Mg2CdWO6 (Imm2)

This crystal was built from Sr2CdWO6 (I4/m) by relaxing it anew from a structure of space group Pmm2, then replacing Sr by Mg.

Method
We optimised the atoms and lattice with plane-wave r2SCAN in our DFT code, keeping the symmetry. We then ran the hybrid HSE06@PBE (GPAW) on the result. For comparison we relaxed it with PBEsol (our DFT code).

Computing times, on virtual CPUs of a shared Intel Xeon (Granite Rapids) server
Method | k-points | One run
r2SCAN (our DFT code) | 6×6×6 | 54 s on 1 CPU
r2SCAN (VASP) | 6×6×6 | not given
PBEsol (our DFT code) | 6×6×6 | 33 s on 1 CPU
LAK (VASP) | 6×6×6 | not given
HSE06@PBE (GPAW) | 3×3×3 | not given
One run is the wall time to compute the 10-atom cell from scratch, at fixed geometry with those k-points, plus any analysis of its bands, orbitals and charges, which differs between methods.

An atom moved by 1.1 Å as the cell relaxed, so its bonds may not be those that it was built with. The cell's proportions changed by 70% as it relaxed. Spin-orbit coupling is left out of the properties listed below, though the crystal holds W.

Structure
The crystal is orthorhombic (Imm2). Its primitive cell in JSON:
{"lattice_angstrom": [[-3.0306, 3.1722, 3.8741], [3.0306, -3.1722, 3.8741], [3.0306, 3.1722, -3.8741]], "species": ["O", "O", "O", "O", "O", "O", "Mg", "Mg", "Cd", "W"], "fractional": [[0.9134, 0.6559, 0.7426], [0.284, 0.0979, 0.814], [0.3782, 0.0939, 0.2843], [0.8096, 0.0939, 0.7157], [0.284, 0.47, 0.186], [0.9134, 0.1708, 0.2574], [0.6118, 0.3467, 0.265], [0.0817, 0.3467, 0.735], [0.3674, 0.8674, 0.5], [0.0466, 0.0466, 0.0]]}

Properties
Band gap (eV): r2SCAN gives 2.17, HSE06@PBE gives 3.44, PBEsol gives 1.79
Formation energy (eV/atom): r2SCAN gives −2.167, PBEsol gives −2.022
Volume per atom (Å³): r2SCAN gives 14.90, PBEsol gives 14.87
Harmonic-mean electron mass (m_e): r2SCAN gives 0.566, PBEsol gives 0.527

In r2SCAN the gap is nearly direct; the valence edge is mainly O p.

Stability
At 0 K, PBEsol finds a vibration that is very soft or unstable.